Relaxed structures: Mg2SnSiN4

In Mg2SnSiN4, one Sn atom in 4 was replaced by Al, Ga or Sb. All runs used one cell of 32 atoms, in which the atoms and the lattice relaxed.

Al substituting for Sn in Mg2SnSiN4 (I-4), 1 in 4, spin-polarized, relaxed in PBE (VASP):
{"group": "I-4", "cell": {"a": 6.676, "c": 17.542}, "sites": [["Al", "2b", 0, 0, 0.5], ["Mg", "4e", 0, 0, 0.2461], ["Mg", "4f", 0, 0.5, 0.0016], ["Mg", "8g", 0.2422, 0.7575, 0.379], ["N", "8g", 0.0297, 0.2508, 0.9311], ["N", "8g", 0.0298, 0.7455, 0.1779], ["N", "8g", 0.0321, 0.7526, 0.6821], ["N", "8g", 0.0349, 0.2325, 0.4372], ["Si", "8g", 0.2448, 0.2465, 0.3777], ["Sn", "2a", 0, 0, 0], ["Sn", "2c", 0, 0.5, 0.25], ["Sn", "2d", 0, 0.5, 0.75]]}

Ga substituting for Sn in Mg2SnSiN4 (I-4), 1 in 4, spin-polarized, relaxed in PBE (VASP):
{"group": "I-4", "cell": {"a": 6.684, "c": 17.607}, "sites": [["Ga", "2b", 0, 0, 0.5], ["Mg", "4e", 0, 0, 0.2474], ["Mg", "4f", 0, 0.5, 0.001], ["Mg", "8g", 0.2439, 0.7561, 0.3782], ["N", "8g", 0.0298, 0.2504, 0.9311], ["N", "8g", 0.0298, 0.7469, 0.1788], ["N", "8g", 0.0319, 0.7515, 0.6819], ["N", "8g", 0.034, 0.2393, 0.4349], ["Si", "8g", 0.2467, 0.2476, 0.3769], ["Sn", "2a", 0, 0, 0], ["Sn", "2c", 0, 0.5, 0.25], ["Sn", "2d", 0, 0.5, 0.75]]}

Sb substituting for Sn in Mg2SnSiN4 (I-4), 1 in 4, relaxed in PBE (VASP):
{"group": "I-4", "cell": {"a": 6.716, "c": 17.868}, "sites": [["Mg", "4e", 0, 0, 0.2511], ["Mg", "4f", 0, 0.5, 0.5009], ["Mg", "8g", 0.248, 0.751, 0.8743], ["N", "8g", 0.031, 0.7509, 0.1819], ["N", "8g", 0.031, 0.2528, 0.4303], ["N", "8g", 0.0314, 0.749, 0.6808], ["N", "8g", 0.0316, 0.249, 0.931], ["Sb", "2b", 0, 0, 0.5], ["Si", "8g", 0.248, 0.2487, 0.8742], ["Sn", "2a", 0, 0, 0], ["Sn", "2c", 0, 0.5, 0.25], ["Sn", "2d", 0, 0.5, 0.75]]}
